Relaxed structures: AlSb

Biaxial strain was applied to AlSb in the (0001) plane. Positive strain is tensile. The atoms and the rest of the lattice relaxed, so that the only stress is the imposed one.

AlSb (P63mc), relaxed in PBE+D4 (CP2K):
{"group": "P6_3mc", "cell": {"a": 4.338, "c": 7.149}, "sites": [["Al", "2b", "1/3", "2/3", 0.0006], ["Sb", "2b", "1/3", "2/3", 0.3743]]}

AlSb (P63mc), -2.4% biaxial strain in the (0001) plane, relaxed in PBE (VASP):
{"group": "P6_3mc", "cell": {"a": 4.289, "c": 7.314}, "sites": [["Al", "2b", "1/3", "2/3", 0.0031], ["Sb", "2b", "1/3", "2/3", 0.3718]]}

AlSb (P63mc), -2.4% biaxial strain in the (0001) plane, relaxed in PBE+D4 (CP2K):
{"group": "P6_3mc", "cell": {"a": 4.234, "c": 7.234}, "sites": [["Al", "2b", "1/3", "2/3", 0.0036], ["Sb", "2b", "1/3", "2/3", 0.3713]]}

AlSb (P63mc), -1.2% biaxial strain in the (0001) plane, relaxed in PBE (VASP):
{"group": "P6_3mc", "cell": {"a": 4.342, "c": 7.271}, "sites": [["Al", "2b", "1/3", "2/3", 0.0017], ["Sb", "2b", "1/3", "2/3", 0.3732]]}

AlSb (P63mc), -1.2% biaxial strain in the (0001) plane, relaxed in PBE+D4 (CP2K):
{"group": "P6_3mc", "cell": {"a": 4.286, "c": 7.19}, "sites": [["Al", "2b", "1/3", "2/3", 0.002], ["Sb", "2b", "1/3", "2/3", 0.3729]]}

AlSb (P63mc), +1.2% biaxial strain in the (0001) plane, relaxed in PBE (VASP):
{"group": "P6_3mc", "cell": {"a": 4.447, "c": 7.195}, "sites": [["Al", "2b", "1/3", "2/3", 0.9991], ["Sb", "2b", "1/3", "2/3", 0.3758]]}

AlSb (P63mc), +1.2% biaxial strain in the (0001) plane, relaxed in PBE+D4 (CP2K):
{"group": "P6_3mc", "cell": {"a": 4.39, "c": 7.11}, "sites": [["Al", "2b", "1/3", "2/3", 0.9992], ["Sb", "2b", "1/3", "2/3", 0.3757]]}

AlSb (P63mc), +2.4% biaxial strain in the (0001) plane, relaxed in PBE (VASP):
{"group": "P6_3mc", "cell": {"a": 4.5, "c": 7.16}, "sites": [["Al", "2b", "1/3", "2/3", 0.998], ["Sb", "2b", "1/3", "2/3", 0.3769]]}

AlSb (P63mc), +2.4% biaxial strain in the (0001) plane, relaxed in PBE+D4 (CP2K):
{"group": "P6_3mc", "cell": {"a": 4.442, "c": 7.075}, "sites": [["Al", "2b", "1/3", "2/3", 0.998], ["Sb", "2b", "1/3", "2/3", 0.3769]]}

AlSb (P63mc), +2.4% biaxial strain in the (0001) plane, other dimensions held, relaxed in PBE (VASP):
{"group": "P6_3mc", "cell": {"a": 4.5, "c": 7.232}, "sites": [["Al", "2b", "1/3", "2/3", 0.9987], ["Sb", "2b", "1/3", "2/3", 0.3762]]}

AlSb (P63mc), +2.4% biaxial strain in the (0001) plane, other dimensions held, relaxed in PBE+D4 (CP2K):
{"group": "P6_3mc", "cell": {"a": 4.442, "c": 7.15}, "sites": [["Al", "2b", "1/3", "2/3", 0.9988], ["Sb", "2b", "1/3", "2/3", 0.3761]]}
